Relaxed structures: Si4Ge3Sn

One point defect at a time was put into Si4Ge3Sn: Ge-on-Si antisite (next to 4 Ge); Si vacancy (next to 1 Si and 3 Sn); Si-on-Sn antisite. The perfect cell has 32 atoms. Its lattice was held, and the atoms relaxed.

Si4Ge3Sn (P3m1), relaxed in PBEsol (GPAW):
{"group": "P3m1", "cell": {"a": 3.992, "c": 13.164}, "sites": [["Ge", "1a", 0, 0, 0.1032], ["Ge", "1a", 0, 0, 0.4093], ["Ge", "1c", "2/3", "1/3", 0.1667], ["Si", "1a", 0, 0, 0.5924], ["Si", "1b", "1/3", "2/3", 0.6474], ["Si", "1b", "1/3", "2/3", 0.8267], ["Si", "1c", "2/3", "1/3", 0.3504], ["Sn", "1a", 0, 0, 0.9039]]}

A neutral Ge-on-Si antisite (next to 4 Ge) in Si4Ge3Sn (P3m1), 32-atom cell, relaxed in PBEsol (GPAW):
{"group": "P3m1", "cell": {"a": 7.983, "c": 13.164}, "sites": [["Ge", "1a", 0, 0, 0.6499], ["Ge", "1a", 0, 0, 0.8368], ["Ge", "1c", "2/3", "1/3", 0.5908], ["Ge", "1c", "2/3", "1/3", 0.8967], ["Ge", "3d", 0.0003, 0.5001, 0.8333], ["Ge", "3d", 0.1671, 0.3343, 0.8975], ["Ge", "3d", 0.1688, 0.3377, 0.5896], ["Si", "1b", "1/3", "2/3", 0.1734], ["Si", "1b", "1/3", "2/3", 0.3521], ["Si", "1c", "2/3", "1/3", 0.4076], ["Si", "3d", 0.0006, 0.5003, 0.6496], ["Si", "3d", 0.1668, 0.3337, 0.407], ["Si", "3d", 0.3334, 0.1667, 0.173], ["Si", "3d", 0.3335, 0.1668, 0.3523], ["Sn", "1c", "2/3", "1/3", 0.096], ["Sn", "3d", 0.1668, 0.3336, 0.0965]]}

A neutral Si vacancy (next to 1 Si and 3 Sn) in Si4Ge3Sn (P3m1), 32-atom cell, relaxed in PBEsol (GPAW):
{"group": "P3m1", "cell": {"a": 7.983, "c": 13.164}, "sites": [["Ge", "1b", "1/3", "2/3", 0.5887], ["Ge", "1b", "1/3", "2/3", 0.8988], ["Ge", "1c", "2/3", "1/3", 0.8396], ["Ge", "3d", 0.1656, 0.3313, 0.8336], ["Ge", "3d", 0.3298, 0.1649, 0.9046], ["Ge", "3d", 0.3325, 0.1663, 0.5881], ["Si", "1a", 0, 0, 0.3519], ["Si", "1b", "1/3", "2/3", 0.4047], ["Si", "1c", "2/3", "1/3", 0.6507], ["Si", "3d", 0.002, 0.501, 0.3463], ["Si", "3d", 0.1664, 0.3328, 0.6488], ["Si", "3d", 0.3346, 0.1673, 0.402], ["Si", "3d", 0.5057, 0.0113, 0.1658], ["Sn", "1b", "1/3", "2/3", 0.1001], ["Sn", "3d", 0.2764, 0.1382, 0.1082]]}

A neutral Si-on-Sn antisite in Si4Ge3Sn (P3m1), 32-atom cell, relaxed in PBEsol (GPAW):
{"group": "P3m1", "cell": {"a": 7.983, "c": 13.164}, "sites": [["Ge", "1a", 0, 0, 0.5902], ["Ge", "1a", 0, 0, 0.9113], ["Ge", "1b", "1/3", "2/3", 0.8342], ["Ge", "3d", 0.0001, 0.5, 0.5904], ["Ge", "3d", 0.3292, 0.1646, 0.8367], ["Ge", "3d", 0.5003, 0.0006, 0.8974], ["Si", "1a", 0, 0, 0.1001], ["Si", "1a", 0, 0, 0.4072], ["Si", "1b", "1/3", "2/3", 0.6499], ["Si", "1c", "2/3", "1/3", 0.1724], ["Si", "1c", "2/3", "1/3", 0.3519], ["Si", "3d", 0.0006, 0.5003, 0.4057], ["Si", "3d", 0.1577, 0.3154, 0.1674], ["Si", "3d", 0.1654, 0.3308, 0.3489], ["Si", "3d", 0.3318, 0.1659, 0.6512], ["Sn", "3d", 0.0003, 0.5001, 0.0966]]}
